Relaxed structures: ZrInSeS

Films of ZrInSeS with (11-20) faces were cut to different thicknesses. Each has the bulk's composition, and bare surfaces. Indices refer to the conventional cell of the ordered crystal (R3m). The in-plane lattice was held at the bulk's, and all atoms relaxed.

ZrInSeS (R3m), relaxed in r2SCAN:
{"group": "R3m", "cell": {"a": 3.658, "c": 25.52}, "sites": [["In", "3a", 0, 0, 0.0003], ["S", "3a", 0, 0, 0.7666], ["Se", "3a", 0, 0, 0.5574], ["Zr", "3a", 0, 0, 0.1585]]}

ZrInSeS (R3m), relaxed in r2SCAN+SOC:
{"group": "R3m", "cell": {"a": 3.657, "c": 25.535}, "sites": [["In", "3a", 0, 0, 0.9996], ["S", "3a", 0, 0, 0.2334], ["Se", "3a", 0, 0, 0.4426], ["Zr", "3a", 0, 0, 0.8415]]}

The (11-20) surface of ZrInSeS (R3m), 3.6 Å film, relaxed in r2SCAN:
8
Lattice="8.7634 0.0556 0 -1.5655 6.1387 0 0 0 14.7936" pbc="T T F"
Se 2.85 0.412 6.01
S 4.921 4.318 6.183
In -0.474 2.289 7.277
Zr 3.923 2.379 7.355
Zr 3.14 5.449 7.439
In -1.257 5.358 7.516
S 5.703 1.249 8.611
Se 2.067 3.482 8.784

The (11-20) surface of ZrInSeS (R3m), 3.6 Å film, relaxed in PBEsol:
8
Lattice="8.3813 0.0001 0 -1.5354 6.0205 0 0 0 14.7936" pbc="T T F"
Se 2.674 0.394 5.952
S 4.719 4.23 6.164
In -0.436 2.189 7.31
Zr 3.715 2.322 7.357
Zr 2.948 5.332 7.437
In -1.203 5.199 7.484
S 5.487 1.219 8.63
Se 1.906 3.404 8.842

The (11-20) surface of ZrInSeS (R3m), 3.6 Å film, relaxed in r2SCAN+SOC:
8
Lattice="8.7675 0.0568 0 -1.5654 6.1381 0 0 0 14.7936" pbc="T T F"
Se 2.852 0.41 6.011
S 4.923 4.317 6.183
In -0.474 2.295 7.277
Zr 3.926 2.378 7.355
Zr 3.143 5.447 7.439
In -1.256 5.364 7.517
S 5.705 1.248 8.61
Se 2.069 3.479 8.782

The (11-20) surface of ZrInSeS (R3m), 5.4 Å film, relaxed in r2SCAN:
12
Lattice="8.7634 0.0556 0 -1.5655 6.1387 0 0 0 16.5871" pbc="T T F"
Se 1.627 5.816 6.214
S 4.809 4.32 6.301
In 7.399 3.509 6.497
Zr 3.949 2.076 6.871
S 5.952 1.386 8.294
Se 1.822 2.792 8.294
Zr 3.355 5.138 8.294
In -0.207 5.966 8.294
Zr 3.949 2.076 9.716
In 7.399 3.509 10.091
S 4.809 4.32 10.286
Se 1.627 5.816 10.373

The (11-20) surface of ZrInSeS (R3m), 5.4 Å film, relaxed in PBEsol:
12
Lattice="8.3813 0.0001 0 -1.5354 6.0205 0 0 0 16.5871" pbc="T T F"
Se 1.468 5.657 6.187
S 4.59 4.233 6.3
In 7.179 3.353 6.506
Zr 3.752 2.011 6.867
S 5.731 1.353 8.294
Se 1.633 2.722 8.294
Zr 3.158 5.012 8.294
In -0.326 5.867 8.294
Zr 3.752 2.011 9.72
In 7.179 3.353 10.081
S 4.59 4.233 10.287
Se 1.468 5.657 10.401

The (11-20) surface of ZrInSeS (R3m), 5.4 Å film, relaxed in r2SCAN+SOC:
12
Lattice="8.7675 0.0568 0 -1.5654 6.1381 0 0 0 16.5871" pbc="T T F"
Se 1.63 5.815 6.214
S 4.811 4.32 6.301
In 7.399 3.513 6.5
Zr 3.951 2.077 6.871
S 5.955 1.386 8.294
Se 1.824 2.793 8.294
Zr 3.357 5.138 8.294
In -0.201 5.963 8.294
Zr 3.951 2.077 9.716
In 7.399 3.513 10.087
S 4.811 4.32 10.286
Se 1.63 5.815 10.373

The (11-20) surface of ZrInSeS (R3m), 7.2 Å film, relaxed in r2SCAN:
16
Lattice="8.7634 0.0556 0 -1.5655 6.1387 0 0 0 18.3807" pbc="T T F"
Se 1.644 5.945 6.032
S 4.799 4.279 6.241
Zr 3.981 2.096 6.934
In 7.26 3.317 6.877
In 0.911 0.09 7.553
Zr 3.251 5.144 8.225
S 5.844 1.393 8.386
Se 1.949 2.729 8.397
S 5.061 4.462 9.995
Se 1.166 5.798 9.984
Zr 4.034 2.075 10.156
In 0.128 3.16 10.827
Zr 3.198 5.165 11.446
In 8.042 0.248 11.504
S 5.582 1.21 12.14
Se 2.426 2.875 12.348

The (11-20) surface of ZrInSeS (R3m), 7.2 Å film, relaxed in PBEsol:
16
Lattice="8.3813 0.0001 0 -1.5354 6.0205 0 0 0 18.3807" pbc="T T F"
Se 1.482 5.79 6.059
S 4.625 4.215 6.274
In 7.108 3.098 6.788
Zr 3.8 2.043 6.949
In 0.672 0.087 7.551
Zr 3.075 5.04 8.223
S 5.651 1.37 8.415
Se 1.778 2.646 8.423
S 4.883 4.381 9.966
Se 1.011 5.656 9.958
Zr 3.843 2.03 10.158
In -0.096 3.097 10.83
Zr 3.032 5.053 11.431
In 7.876 0.087 11.592
S 5.393 1.204 12.107
Se 2.25 2.78 12.322

The (11-20) surface of ZrInSeS (R3m), 7.2 Å film, relaxed in r2SCAN+SOC:
16
Lattice="8.7675 0.0568 0 -1.5654 6.1381 0 0 0 18.3807" pbc="T T F"
Se 1.646 5.944 6.032
S 4.801 4.279 6.241
Zr 3.983 2.095 6.934
In 7.259 3.322 6.885
In 0.915 0.09 7.551
Zr 3.253 5.144 8.225
S 5.846 1.393 8.386
Se 1.951 2.728 8.398
S 5.063 4.462 9.994
Se 1.169 5.797 9.983
Zr 4.036 2.075 10.156
In 0.132 3.159 10.83
Zr 3.2 5.164 11.446
In 8.042 0.253 11.496
S 5.584 1.21 12.14
Se 2.428 2.875 12.349
